Relaxed structures: ZnIn2Te2Se2

In ZnIn2Te2Se2, a fraction x of the In atoms was replaced by Ga. Every composition used one cell of 7 atoms with 2 of these sites, and the atoms and the lattice relaxed.

ZnIn2Te2Se2 (C2), relaxed in PBEsol+U+D3(BJ)-ATM (our DFT code):
{"group": "C2", "cell": {"a": 8.223, "b": 11.587, "c": 5.85, "beta": 134.38}, "sites": [["In", "2a", 0, 0.5107, 0], ["In", "2b", 0, 0.2487, 0.5], ["Se", "4c", 0.237, 0.6393, 0.9538], ["Te", "4c", 0.1981, 0.8682, 0.4759], ["Zn", "2a", 0, 0.0132, 0]]}

ZnIn2Te2Se2 (C2), relaxed in N12 (VASP):
{"group": "C2", "cell": {"a": 8.332, "b": 11.929, "c": 5.981, "beta": 134.03}, "sites": [["In", "2a", 0, 0.5097, 0], ["In", "2b", 0, 0.248, 0.5], ["Se", "4c", 0.2483, 0.6351, 0.9788], ["Te", "4c", 0.2085, 0.8736, 0.4773], ["Zn", "2a", 0, 0.0127, 0]]}

ZnIn2Te2Se2 (C2), relaxed in PBE0 (our DFT code):
{"group": "C2", "cell": {"a": 8.387, "b": 11.987, "c": 6.026, "beta": 134.04}, "sites": [["In", "2a", 0, 0.5096, 0], ["In", "2b", 0, 0.2477, 0.5], ["Se", "4c", 0.2489, 0.6347, 0.9827], ["Te", "4c", 0.2122, 0.8741, 0.4795], ["Zn", "2a", 0, 0.0129, 0]]}

ZnIn2Te2Se2 (C2), relaxed in LDA (CP2K):
{"group": "C2", "cell": {"a": 8.247, "b": 11.696, "c": 5.885, "beta": 134.18}, "sites": [["In", "2a", 0, 0.5105, 0], ["In", "2b", 0, 0.2481, 0.5], ["Se", "4c", 0.2419, 0.6376, 0.9623], ["Te", "4c", 0.2015, 0.8705, 0.4756], ["Zn", "2a", 0, 0.013, 0]]}

ZnInGaTe2Se2 (C2), relaxed in HSE06 (our DFT code):
{"group": "C2", "cell": {"a": 8.213, "b": 11.879, "c": 5.87, "beta": 134.04}, "sites": [["Ga", "2a", 0, 0.489, 0], ["In", "2b", 0, 0.2529, 0.5], ["Se", "4c", 0.2428, 0.8699, 0.9737], ["Te", "4c", 0.2185, 0.6213, 0.4953], ["Zn", "2a", 0, 0.9879, 0]]}

ZnInGaTe2Se2 (C2), relaxed in PBEsol (VASP):
{"group": "C2", "cell": {"a": 8.13, "b": 11.691, "c": 5.801, "beta": 134.37}, "sites": [["Ga", "2a", 0, 0.4889, 0], ["In", "2b", 0, 0.2526, 0.5], ["Se", "4c", 0.2323, 0.8677, 0.9568], ["Te", "4c", 0.2129, 0.6241, 0.4989], ["Zn", "2a", 0, 0.9873, 0]]}

ZnInGaTe2Se2 (C2), relaxed in r2SCAN (our DFT code):
{"group": "C2", "cell": {"a": 8.203, "b": 11.865, "c": 5.861, "beta": 134.2}, "sites": [["Ga", "2a", 0, 0.4889, 0], ["In", "2b", 0, 0.2531, 0.5], ["Se", "4c", 0.2398, 0.8702, 0.9696], ["Te", "4c", 0.2186, 0.6212, 0.4971], ["Zn", "2a", 0, 0.9877, 0]]}

ZnInGaTe2Se2 (C2), relaxed in PBEsol+U+D3(BJ)-ATM (our DFT code):
{"group": "C2", "cell": {"a": 8.067, "b": 11.466, "c": 5.735, "beta": 134.64}, "sites": [["Ga", "2a", 0, 0.4885, 0], ["In", "2b", 0, 0.2524, 0.5], ["Se", "4c", 0.2273, 0.8658, 0.9462], ["Te", "4c", 0.2094, 0.6265, 0.4986], ["Zn", "2a", 0, 0.9867, 0]]}

ZnInGaTe2Se2 (C2), relaxed in N12 (VASP):
{"group": "C2", "cell": {"a": 8.151, "b": 11.807, "c": 5.827, "beta": 134.13}, "sites": [["Ga", "2a", 0, 0.4888, 0], ["In", "2b", 0, 0.2527, 0.5], ["Se", "4c", 0.2394, 0.8696, 0.9692], ["Te", "4c", 0.2168, 0.6218, 0.497], ["Zn", "2a", 0, 0.9882, 0]]}

ZnInGaTe2Se2 (C2), relaxed in PBE0 (our DFT code):
{"group": "C2", "cell": {"a": 8.207, "b": 11.862, "c": 5.865, "beta": 134.06}, "sites": [["Ga", "2a", 0, 0.489, 0], ["In", "2b", 0, 0.253, 0.5], ["Se", "4c", 0.2425, 0.8699, 0.9732], ["Te", "4c", 0.2186, 0.6214, 0.4954], ["Zn", "2a", 0, 0.9879, 0]]}

ZnInGaTe2Se2 (C2), relaxed in LDA (CP2K):
{"group": "C2", "cell": {"a": 8.081, "b": 11.59, "c": 5.762, "beta": 134.48}, "sites": [["Ga", "2a", 0, 0.4888, 0], ["In", "2b", 0, 0.2528, 0.5], ["Se", "4c", 0.2304, 0.8675, 0.9539], ["Te", "4c", 0.2129, 0.6244, 0.4994], ["Zn", "2a", 0, 0.9869, 0]]}

ZnGa2Te2Se2 (C2), relaxed in HSE06 (our DFT code):
{"group": "C2", "cell": {"a": 8.128, "b": 11.351, "c": 5.827, "beta": 133.64}, "sites": [["Ga", "2a", 0, 0.4894, 0], ["Ga", "2b", 0, 0.2532, 0.5], ["Se", "4c", 0.2434, 0.3631, 0.9977], ["Te", "4c", 0.2288, 0.6279, 0.4965], ["Zn", "2a", 0, 0.9877, 0]]}

ZnGa2Te2Se2 (C2), relaxed in r2SCAN (our DFT code):
{"group": "C2", "cell": {"a": 8.112, "b": 11.334, "c": 5.814, "beta": 133.77}, "sites": [["Ga", "2a", 0, 0.4893, 0], ["Ga", "2b", 0, 0.2533, 0.5], ["Se", "4c", 0.2455, 0.3632, 0.9999], ["Te", "4c", 0.2293, 0.6279, 0.4983], ["Zn", "2a", 0, 0.9876, 0]]}

ZnGa2Te2Se2 (C2), relaxed in PBEsol+U+D3(BJ)-ATM (our DFT code):
{"group": "C2", "cell": {"a": 7.946, "b": 11.069, "c": 5.679, "beta": 134.03}, "sites": [["Ga", "2a", 0, 0.4892, 0], ["Ga", "2b", 0, 0.2525, 0.5], ["Se", "4c", 0.2436, 0.8593, 0.9798], ["Te", "4c", 0.2204, 0.6324, 0.4999], ["Zn", "2a", 0, 0.9872, 0]]}

ZnGa2Te2Se2 (C2), relaxed in N12 (VASP):
{"group": "C2", "cell": {"a": 8.062, "b": 11.289, "c": 5.781, "beta": 133.72}, "sites": [["Ga", "2a", 0, 0.4891, 0], ["Ga", "2b", 0, 0.253, 0.5], ["Se", "4c", 0.2466, 0.3626, 0.0016], ["Te", "4c", 0.2273, 0.6284, 0.4981], ["Zn", "2a", 0, 0.9881, 0]]}

ZnGa2Te2Se2 (C2), relaxed in PBE0 (our DFT code):
{"group": "C2", "cell": {"a": 8.121, "b": 11.34, "c": 5.822, "beta": 133.66}, "sites": [["Ga", "2a", 0, 0.4894, 0], ["Ga", "2b", 0, 0.2533, 0.5], ["Se", "4c", 0.2436, 0.3631, 0.9981], ["Te", "4c", 0.2289, 0.6279, 0.4966], ["Zn", "2a", 0, 0.9877, 0]]}

ZnGa2Te2Se2 (C2), relaxed in LDA (CP2K):
{"group": "C2", "cell": {"a": 7.971, "b": 11.147, "c": 5.709, "beta": 133.92}, "sites": [["Ga", "2a", 0, 0.4894, 0], ["Ga", "2b", 0, 0.2528, 0.5], ["Se", "4c", 0.246, 0.8608, 0.9861], ["Te", "4c", 0.2235, 0.6307, 0.5007], ["Zn", "2a", 0, 0.9872, 0]]}
